Orthorhombic Mg2InSbN4 from first principles

The starting structure is a calculated one from the Alexandria database (agm004853180).

How was it computed?
VASP relaxed the cell in HSE06, with PBE PAW potentials (N, Mg, In_d, Sb_GW), a 520 eV cutoff, Gaussian smearing of 0.02 eV, 25% exact exchange screened at 0.2 1/Å, and energies, forces and stresses corrected to twice the k-points along each axis by r2SCAN's change. That geometry also served for G0W0@PBEsol (VASP).

Computing times, on virtual CPUs of a shared AMD EPYC server
Method | k-points | One run
HSE06 (VASP) | 3×3×3 | 18 min on 16 CPUs
r2SCAN (VASP) | 4×4×5 | 4.2 min on 4 CPUs
TASK (VASP) | 4×4×5 | 24 min on 2 CPUs
DD-RSH-CAM (VASP) | 2×2×3 | 5.6 min on 8 CPUs
G0W0@PBEsol (VASP) | 2×3×3 | 33 min on 16 CPUs
evGW@r2SCAN (VASP) | 2×2×2 | 29 min on 16 CPUs
One run is the wall time to compute the 16-atom cell from scratch, at fixed geometry with those k-points, plus any analysis of its bands, orbitals and charges, which differs between methods. One run of DD-RSH-CAM (VASP) leaves out the run for its permittivity. Semilocal runs correct the energies, forces and stresses of HSE06 (VASP) for a coarse k-mesh, and a single run's time leaves them out.

The G0W0@PBEsol gap is rough, as its basis and k-mesh aren't fully converged. Spin-orbit coupling is left out of the properties listed below, though the crystal holds Sb. The HSE06 k-mesh is coarse, which can put its gap about 0.05 eV off.

What does the calculation predict?
Property | Method and value
Band gap (eV) | HSE06 gives 2.29, G0W0@PBEsol gives 2.02
Formation energy (eV/atom) | HSE06 gives −0.347
Volume per atom (Å³) | HSE06 gives 13.85

In HSE06 the gap is direct; the valence edge is mainly N p. evGW@r2SCAN tends to overestimate gaps. The self-consistent evGW@r2SCAN in the program VASP gives a band gap of 2.44 eV. PBEsol in the program VASP disagrees on the band gap, giving 1.05 eV. Local-orbital vdW-DF-cx in the program SIESTA disagrees on the band gap, giving 1.21 eV.

Where are the atoms?
The crystal is orthorhombic (Pmn21). Its primitive cell in POSCAR format:
Mg2InSbN4
1.0
6.821 0 0
0 5.9365 0
0 0 5.4744
N Mg In Sb
8 4 2 2
Direct
0 0.6503 0.8969
0.5 0.3497 0.3969
0 0.3228 0.3676
0.5 0.6772 0.8676
0.2358 0.167 0.8829
0.2642 0.833 0.3829
0.7642 0.167 0.8829
0.7358 0.833 0.3829
0.2492 0.833 0.9997
0.2508 0.167 0.4997
0.7508 0.833 0.9997
0.7492 0.167 0.4997
0 0.6647 0.5008
0.5 0.3353 0.0008
0 0.3299 0.0044
0.5 0.6701 0.5044